Crystal record: NaCaLaCl6 (P3)

NaCaLaCl6 was built from NaCaLaF6 (P3) by replacing F by Cl.

We optimised the atoms and lattice with plane-wave r2SCAN in our DFT code, keeping the symmetry. For comparison we relaxed it with the hybrid HSE06 (our DFT code), PBEsol (our DFT code) and the machine-learned potential PET-MAD-S 1.6.

Computing times, on virtual CPUs of a shared AMD EPYC server
Method | k-points | One run
r2SCAN (our DFT code) | 4×4×5 | 30 s on 1 CPU
r2SCAN (GPAW) | 4×4×5 | not given
PBEsol (our DFT code) | 4×4×5 | 26 s on 1 CPU
SCAN (GPAW) | 4×4×5 | not given
TASK (GPAW) | 4×4×5 | not given
HSE06 (our DFT code) | 4×4×5 | 80 s on 2 CPUs
HISS (our DFT code) | 3×3×4 | 82 s on 1 CPU
PET-MAD-S 1.6 | n/a | under 1 s on 1 CPU
One run is the wall time to compute the 9-atom cell from scratch, at fixed geometry with those k-points, plus any analysis of its bands, orbitals and charges, which differs between methods. Semilocal runs correct the energies, forces and stresses of HISS (our DFT code) for a coarse k-mesh, and a single run's time leaves them out.

The crystal is trigonal (P3). Its primitive cell in POSCAR format:
NaCaLaCl6
1.0
3.7504 -6.4959 0
3.7504 6.4959 0
0 0 4.3855
Cl Na Ca La
6 1 1 1
Direct
0.0831 0.6961 0.7479
0.3039 0.3871 0.7479
0.6129 0.9169 0.7479
0.3846 0.0847 0.2471
0.9153 0.2999 0.2471
0.7001 0.6154 0.2471
0 0 0.985
0.3333 0.6667 0.2463
0.6667 0.3333 0.7477

Na has 6 Cl at 2.84 to 2.87 Å.

Property | r2SCAN | HSE06 | PBEsol | PET-MAD-S 1.6
Band gap (eV) | 4.46 | 6.10 | 4.01 | n/a
Formation energy (eV/atom) | −2.610 | −2.439 | −2.346 | −2.615
Volume per atom (Å³) | 23.74 | 23.90 | 22.92 | 23.78
Mean static permittivity | n/a | n/a | 10.7 | n/a
Bulk modulus (GPa) | n/a | n/a | 42 | 41
Mean electronic permittivity | n/a | n/a | 3.63 | n/a
Shear modulus (GPa) | n/a | n/a | 19 | 19
Debye temperature from elasticity (K) | n/a | n/a | 280 | 283
Highest TO phonon at Γ (cm⁻¹) | 241 | 236 | 237 | 240

In r2SCAN the gap is nearly direct; the valence edge is mainly Cl p; the conduction edge is mainly La f.

At 0 K, r2SCAN finds no imaginary vibration at the zone centre.